Monoclinic SnBi4S7 from first principles

SnBi4S7 was derived from GeBi4S7 (Cm) by replacing Ge by Sn.

r2SCAN+rVV10: meta-GGA DFT (VASP), gave the structure
HSE06: hybrid DFT (VASP), at the r2SCAN+rVV10 geometry
rev-vdW-DF2: plane-wave DFT (Quantum ESPRESSO), relaxed for itself

Computing times, on virtual CPUs of a shared Intel Xeon server
Method | k-points | One run
r2SCAN+rVV10 (VASP) | 7×7×2 | not given
rev-vdW-DF2 (Quantum ESPRESSO) | 7×7×2 | 7.3 min on 16 CPUs
GLLB-SC (GPAW) | 7×7×2 | not given
r2SCANh (VASP) | 4×4×1 | not given
HSE06 (VASP) | 4×4×1 | not given
One run is the wall time to compute the 12-atom cell from scratch, at fixed geometry with those k-points, plus any analysis of its bands, orbitals and charges, which differs between methods.

Spin-orbit coupling is left out of the properties listed below, though the crystal holds Bi. The formation energy's elemental references include the S8 molecule.

Band gap (eV): r2SCAN+rVV10 gives 0.57, HSE06 gives 0.87, rev-vdW-DF2 gives 0.41
Formation energy (eV/atom): r2SCAN+rVV10 gives −0.470, rev-vdW-DF2 gives −0.475
Volume per atom (Å³): r2SCAN+rVV10 gives 25.65, rev-vdW-DF2 gives 25.91
Harmonic-mean electron mass (m_e): r2SCAN+rVV10 gives 0.279
Harmonic-mean hole mass (m_e): r2SCAN+rVV10 gives 0.42

In r2SCAN+rVV10 the gap is direct; the valence edge is mainly S p and Sn s; the conduction edge is mainly Bi p. AK13 in the program VASP disagrees on the band gap, giving 1.14 eV.

The crystal is monoclinic (Cm). Its primitive cell in extended XYZ format, in Å:
12
Lattice="6.7952 -1.9957 -0.0646 6.7952 1.9957 -0.0646 -2.6909 0 11.3722" pbc="T T T"
S 12.776 0 2.235
S 9.067 0 3.855
S 8.392 0 0.311
S 5.206 0 5.142
S 1.769 0 11.008
S 1.941 0 7.356
S -1.377 0 8.634
Sn 0.551 0 4.895
Bi 10.756 0 10.924
Bi 10.364 0 6.292
Bi 7.132 0 9.416
Bi 4.158 0 2.607

Sn has 6 S at 2.81 to 2.94 Å.